Relaxed structures from a DFT study of Ru on Ga's site in GaN (P63mc)

They can include metastable forms, forms that only their symmetry keeps from distorting, and reference structures, such as a clean host or a free molecule. Many lattices were held, and may come from another functional.

A supercell with the defect (35 Ga, 36 N and 1 Ru atoms, charge +1), relaxed in r2SCAN:
72
Lattice="9.567 0 0 4.7835 8.2853 0 0 0 10.3854" pbc="T T T"
Ga 3.219 1.857 0.018
Ga 6.347 1.857 0.018
Ga 4.783 4.603 0.003
Ga 7.943 4.621 0.018
Ga 11.19 4.621 0.018
Ga 6.379 7.33 0.018
Ga 12.754 7.33 0.018
Ga 9.566 7.364 0.007
N 9.566 1.841 1.934
N 3.192 1.842 1.96
N 6.374 1.843 1.96
N 4.783 4.603 1.955
N 7.969 4.604 1.96
N 11.164 4.604 1.96
N 6.377 7.361 1.96
N 9.566 7.364 1.957
N 12.755 7.361 1.96
Ga 1.61 0.911 2.6
Ga 4.783 0.916 2.605
Ga 7.956 0.911 2.6
Ga 3.193 3.684 2.605
Ga 6.373 3.684 2.605
Ga 9.566 3.7 2.6
Ga 4.783 6.439 2.605
Ga 7.976 6.446 2.605
Ga 11.157 6.446 2.605
N 1.591 0.922 4.552
N 4.783 0.919 4.555
N 7.974 0.922 4.552
N 3.19 3.683 4.555
N 6.376 3.683 4.555
N 9.566 3.679 4.552
N 4.783 6.442 4.555
N 7.973 6.444 4.555
N 11.16 6.444 4.555
Ga 3.192 1.844 5.187
Ga 6.374 1.844 5.187
Ga 9.566 1.841 5.189
Ga 4.783 4.602 5.196
Ga 7.967 4.604 5.187
Ga 11.165 4.604 5.187
Ga 6.376 7.36 5.187
Ga 9.566 7.364 5.194
Ga 12.756 7.359 5.187
N 3.192 1.843 7.146
N 6.374 1.843 7.146
N 7.968 4.604 7.146
N 11.165 4.604 7.146
N 6.377 7.36 7.146
N 12.756 7.36 7.146
N 9.566 1.841 7.165
N 4.783 4.602 7.152
N 9.566 7.364 7.151
Ga 1.608 0.912 7.748
Ga 7.958 0.912 7.748
Ga 9.566 3.698 7.748
Ga 4.783 0.918 7.779
Ga 3.19 3.683 7.785
Ga 6.375 3.683 7.785
Ga 4.783 6.441 7.785
Ga 7.973 6.444 7.779
Ga 11.16 6.444 7.779
N 1.616 0.908 9.737
N 4.783 0.916 9.74
N 7.951 0.908 9.737
N 3.188 3.682 9.744
N 6.378 3.682 9.745
N 9.566 3.707 9.737
N 4.783 6.444 9.745
N 7.975 6.446 9.74
N 11.157 6.446 9.74
Ru 9.567 1.841 10.319

A supercell with the defect (95 Ga, 96 N and 1 Ru atoms, charge +1), relaxed in r2SCAN:
192
Lattice="12.756 0 0 6.378 11.047 0 0 0 15.5782" pbc="T T T"
Ga 6.378 1.844 0.002
Ga 3.225 1.858 0.018
Ga 9.529 1.858 0.018
Ga 4.792 4.608 0.002
Ga 7.967 4.608 0.002
Ga 11.131 4.628 0.017
Ga 14.383 4.626 0.017
Ga 6.379 7.357 0.002
Ga 9.566 7.364 0.002
Ga 12.756 7.369 0.004
Ga 15.947 7.363 0.002
Ga 7.979 10.087 0.017
Ga 11.165 10.124 0.004
Ga 14.347 10.124 0.004
Ga 17.534 10.085 0.018
N 12.755 1.84 1.931
N 3.193 1.843 1.961
N 6.377 1.841 1.956
N 9.562 1.843 1.961
N 4.783 4.602 1.956
N 7.972 4.602 1.956
N 11.158 4.605 1.96
N 14.354 4.604 1.96
N 6.378 7.364 1.956
N 9.567 7.364 1.955
N 12.756 7.364 1.957
N 15.945 7.364 1.956
N 7.973 10.121 1.96
N 11.161 10.126 1.957
N 14.35 10.126 1.957
N 17.539 10.121 1.961
Ga 1.611 0.91 2.6
Ga 4.789 0.917 2.605
Ga 7.966 0.917 2.605
Ga 11.144 0.91 2.601
Ga 3.194 3.685 2.609
Ga 6.378 3.682 2.601
Ga 9.562 3.685 2.608
Ga 12.756 3.701 2.6
Ga 4.784 6.443 2.601
Ga 7.972 6.443 2.6
Ga 14.351 6.45 2.604
Ga 11.161 6.45 2.604
Ga 6.378 9.199 2.608
Ga 9.573 9.201 2.605
Ga 12.756 9.205 2.601
Ga 15.939 9.201 2.605
N 1.592 0.923 4.548
N 11.165 0.923 4.548
N 12.757 3.679 4.548
N 4.784 0.921 4.556
N 7.974 0.921 4.556
N 3.19 3.683 4.557
N 6.379 3.683 4.554
N 9.568 3.683 4.557
N 4.785 6.445 4.554
N 7.974 6.445 4.553
N 11.163 6.444 4.555
N 14.351 6.444 4.555
N 6.379 9.206 4.557
N 9.568 9.207 4.556
N 12.757 9.206 4.554
N 15.946 9.207 4.556
Ga 3.191 1.842 5.197
Ga 6.379 1.843 5.197
Ga 9.567 1.842 5.197
Ga 12.757 1.842 5.199
Ga 4.786 4.605 5.197
Ga 7.972 4.605 5.197
Ga 11.162 4.604 5.196
Ga 14.352 4.604 5.197
Ga 6.379 7.363 5.197
Ga 9.567 7.365 5.197
Ga 12.757 7.366 5.197
Ga 15.947 7.364 5.197
Ga 7.974 10.126 5.197
Ga 11.164 10.126 5.197
Ga 14.35 10.126 5.197
Ga 17.54 10.125 5.197
N 3.187 1.84 7.151
N 6.377 1.841 7.151
N 9.568 1.84 7.151
N 12.755 1.841 7.152
N 4.783 4.603 7.151
N 7.972 4.603 7.151
N 11.162 4.602 7.151
N 14.348 4.602 7.151
N 6.377 7.364 7.151
N 9.566 7.364 7.151
N 12.755 7.365 7.151
N 15.945 7.364 7.151
N 7.972 10.128 7.151
N 11.161 10.126 7.151
N 14.35 10.126 7.151
N 17.539 10.128 7.151
Ga 1.594 0.92 7.792
Ga 4.784 0.92 7.788
Ga 7.971 0.92 7.788
Ga 11.161 0.92 7.791
Ga 3.189 3.683 7.787
Ga 6.377 3.682 7.79
Ga 9.566 3.683 7.787
Ga 12.755 3.682 7.792
Ga 4.783 6.444 7.79
Ga 7.972 6.444 7.79
Ga 11.161 6.445 7.788
Ga 14.35 6.445 7.788
Ga 6.378 9.204 7.787
Ga 9.567 9.205 7.788
Ga 12.755 9.206 7.79
Ga 15.943 9.205 7.788
N 4.785 0.921 9.745
N 7.972 0.921 9.745
N 3.191 3.684 9.745
N 6.379 3.684 9.746
N 9.567 3.684 9.745
N 4.784 6.445 9.746
N 7.973 6.445 9.747
N 11.162 6.446 9.746
N 14.351 6.446 9.745
N 6.379 9.205 9.745
N 9.568 9.206 9.746
N 12.757 9.207 9.746
N 15.945 9.206 9.745
N 1.595 0.922 9.753
N 11.162 0.922 9.753
N 12.757 3.683 9.753
Ga 3.195 1.845 10.377
Ga 6.378 1.843 10.381
Ga 9.562 1.845 10.376
Ga 12.756 1.842 10.38
Ga 4.786 4.605 10.383
Ga 7.972 4.605 10.383
Ga 11.158 4.607 10.377
Ga 14.356 4.607 10.377
Ga 6.379 7.364 10.383
Ga 9.567 7.365 10.382
Ga 12.757 7.367 10.382
Ga 15.946 7.365 10.381
Ga 7.974 10.122 10.377
Ga 11.163 10.127 10.382
Ga 14.35 10.127 10.382
Ga 17.539 10.122 10.377
N 3.193 1.844 12.339
N 6.377 1.842 12.341
N 9.56 1.844 12.339
N 4.783 4.603 12.342
N 7.971 4.603 12.342
N 11.156 4.605 12.341
N 14.355 4.605 12.34
N 6.377 7.364 12.342
N 9.566 7.364 12.341
N 12.755 7.364 12.341
N 15.945 7.363 12.341
N 7.972 10.12 12.341
N 11.161 10.126 12.341
N 14.349 10.126 12.341
N 17.538 10.119 12.34
N 12.754 1.84 12.362
Ga 1.61 0.912 12.942
Ga 11.143 0.91 12.94
Ga 12.756 3.7 12.942
Ga 4.787 0.919 12.975
Ga 7.966 0.918 12.974
Ga 3.193 3.685 12.978
Ga 6.377 3.683 12.978
Ga 9.562 3.685 12.978
Ga 4.783 6.444 12.978
Ga 7.971 6.444 12.978
Ga 11.16 6.449 12.975
Ga 14.35 6.449 12.975
Ga 6.377 9.201 12.978
Ga 9.57 9.202 12.976
Ga 12.755 9.205 12.978
Ga 15.939 9.201 12.974
N 1.617 0.91 14.932
N 4.785 0.918 14.935
N 7.97 0.918 14.934
N 11.135 0.906 14.931
N 3.191 3.684 14.938
N 6.379 3.682 14.937
N 9.567 3.683 14.938
N 12.758 3.707 14.932
N 4.783 6.446 14.937
N 7.974 6.445 14.936
N 11.164 6.447 14.934
N 14.348 6.446 14.935
N 6.379 9.206 14.939
N 9.571 9.207 14.934
N 12.756 9.206 14.936
N 15.941 9.205 14.934
Ru 12.751 1.838 15.506

A supercell with the defect (35 Ga, 36 N and 1 Ru atoms, charge +1), relaxed in HSE06 with r2SCAN's correction to the forces for the k-mesh:
72
Lattice="9.5511 0 0 4.7755 8.2715 0 0 0 10.3603" pbc="T T T"
Ga 3.217 1.856 0.018
Ga 6.34 1.857 0.018
Ga 4.778 4.597 0.003
Ga 7.932 4.616 0.018
Ga 11.174 4.616 0.018
Ga 6.371 7.321 0.018
Ga 12.736 7.32 0.018
Ga 9.554 7.355 0.008
N 9.548 1.836 1.926
N 3.184 1.837 1.957
N 6.362 1.837 1.956
N 4.773 4.593 1.952
N 7.954 4.595 1.957
N 11.143 4.594 1.957
N 6.365 7.347 1.956
N 12.732 7.347 1.957
N 9.548 7.35 1.954
Ga 1.606 0.907 2.594
Ga 4.773 0.913 2.599
Ga 7.94 0.907 2.594
Ga 3.185 3.677 2.599
Ga 6.361 3.677 2.599
Ga 9.548 3.693 2.594
Ga 4.773 6.427 2.599
Ga 7.96 6.434 2.599
Ga 11.137 6.433 2.599
N 1.592 0.923 4.542
N 4.778 0.92 4.546
N 7.965 0.923 4.542
N 3.188 3.679 4.546
N 6.369 3.679 4.546
N 9.554 3.675 4.542
N 4.778 6.434 4.546
N 7.963 6.436 4.546
N 11.145 6.436 4.546
Ga 3.19 1.843 5.175
Ga 6.366 1.843 5.175
Ga 9.553 1.84 5.175
Ga 4.778 4.597 5.183
Ga 7.957 4.599 5.175
Ga 11.15 4.599 5.175
Ga 6.369 7.35 5.175
Ga 9.553 7.355 5.182
Ga 12.738 7.35 5.175
N 3.184 1.838 7.132
N 6.362 1.838 7.132
N 9.549 1.836 7.148
N 4.773 4.593 7.136
N 7.954 4.594 7.131
N 11.143 4.594 7.132
N 6.364 7.347 7.132
N 12.732 7.347 7.132
N 9.548 7.35 7.135
Ga 1.602 0.91 7.729
Ga 7.944 0.91 7.73
Ga 9.548 3.689 7.729
Ga 4.773 0.915 7.761
Ga 3.183 3.675 7.766
Ga 6.363 3.675 7.766
Ga 4.773 6.429 7.766
Ga 7.958 6.432 7.761
Ga 11.139 6.432 7.761
N 1.609 0.913 9.718
N 4.779 0.918 9.719
N 7.949 0.914 9.718
N 3.186 3.678 9.723
N 6.37 3.678 9.723
N 9.553 3.694 9.718
N 4.778 6.436 9.723
N 7.965 6.437 9.72
N 11.142 6.438 9.719
Ru 9.555 1.841 10.298

A supercell with the defect (35 Ga, 36 N and 1 Ru atoms, charge +1), relaxed in PBEsol with r2SCAN's correction to the forces for the k-mesh:
72
Lattice="9.5416 0 0 4.7708 8.2633 0 0 0 10.3637" pbc="T T T"
Ga 3.213 1.856 0.021
Ga 6.335 1.856 0.021
Ga 4.774 4.593 0.005
Ga 7.925 4.612 0.021
Ga 11.164 4.611 0.021
Ga 6.365 7.314 0.02
Ga 9.544 7.349 0.01
Ga 12.724 7.314 0.021
N 9.538 1.833 1.915
N 3.181 1.835 1.958
N 6.355 1.836 1.958
N 4.768 4.588 1.952
N 7.945 4.59 1.957
N 11.132 4.59 1.957
N 6.358 7.338 1.957
N 9.539 7.342 1.954
N 12.719 7.338 1.958
Ga 1.602 0.908 2.592
Ga 4.768 0.911 2.602
Ga 7.934 0.907 2.593
Ga 3.182 3.673 2.602
Ga 6.354 3.673 2.602
Ga 9.539 3.686 2.593
Ga 4.768 6.42 2.602
Ga 7.952 6.427 2.602
Ga 11.125 6.426 2.602
N 1.59 0.922 4.541
N 4.774 0.919 4.547
N 7.957 0.922 4.541
N 3.185 3.676 4.547
N 6.363 3.676 4.547
N 9.545 3.672 4.541
N 4.774 6.428 4.547
N 7.956 6.43 4.547
N 11.134 6.43 4.547
Ga 3.186 1.842 5.177
Ga 6.361 1.842 5.178
Ga 9.544 1.839 5.179
Ga 4.773 4.593 5.187
Ga 7.95 4.595 5.177
Ga 11.139 4.594 5.178
Ga 6.363 7.344 5.177
Ga 9.544 7.348 5.186
Ga 12.726 7.344 5.177
N 3.181 1.836 7.132
N 6.355 1.836 7.133
N 9.539 1.833 7.149
N 4.768 4.588 7.138
N 7.944 4.59 7.132
N 11.133 4.589 7.133
N 6.358 7.338 7.133
N 9.539 7.342 7.137
N 12.72 7.338 7.132
Ga 1.6 0.909 7.735
Ga 7.936 0.908 7.735
Ga 9.538 3.685 7.735
Ga 4.768 0.914 7.765
Ga 3.18 3.671 7.77
Ga 6.356 3.671 7.77
Ga 4.768 6.422 7.77
Ga 7.95 6.426 7.765
Ga 11.128 6.425 7.765
N 1.608 0.913 9.72
N 4.774 0.917 9.721
N 7.94 0.912 9.72
N 3.183 3.675 9.725
N 6.365 3.675 9.725
N 9.544 3.693 9.72
N 4.774 6.43 9.725
N 7.958 6.432 9.72
N 11.131 6.432 9.721
Ru 9.545 1.84 10.291
